PbSi2GeSn2 (P3m1)

PbSi2GeSn2 was built from Si3GeSn2 (P3m1; itself made from Si by substitution) by replacing 33.3% of the Si by Pb in an ordered pattern.

The geometry is from PBEsol (VASP, 500 eV cutoff) under symmetry constraints. Values from the machine-learned potential PET-OMat-S follow a separate relaxation.

Computing times, on virtual CPUs of a shared server
Method | k-points | One run
PBEsol (VASP) | 11×11×4 | not given
r2SCAN+D3(BJ) (GPAW) | 11×11×4 | 2.9 min on 6 CPUs
PET-OMat-S | n/a | under 1 s on 1 CPU
One run is the wall time to compute the 6-atom cell from scratch, at fixed geometry with those k-points, plus any analysis of its bands, orbitals and charges, which differs between methods.

The density of states is a broadened average over interpolated bands, and can be 20% or more from the value at the Fermi level itself.

The crystal is trigonal, P3m1 (No. 156), with a = 4.308 Å, c = 10.587 Å. Its sites are Pb 1a (0, 0, 0.7458); Si 1a (0, 0, 0.4935), 1c (2/3, 1/3, 0.1680); Ge 1b (1/3, 2/3, 0.8394); Sn 1c (2/3, 1/3, 0.4144), 1b (1/3, 2/3, 0.0890).

At 0 K, PET-OMat-S finds no imaginary vibration in a supercell of 24 atoms. In PBEsol it is unstable against its elements.

Property | Method and value
Formation energy (eV/atom) | PBEsol gives 0.208, PET-OMat-S gives 0.211
Volume per atom (Å³) | PBEsol gives 28.35, PET-OMat-S gives 29.74
Bulk modulus (GPa) | PET-OMat-S gives 46
Density of states within 0.4 eV of E_F (states/eV per atom) | PBEsol gives 0.09

It has no band gap in PBEsol.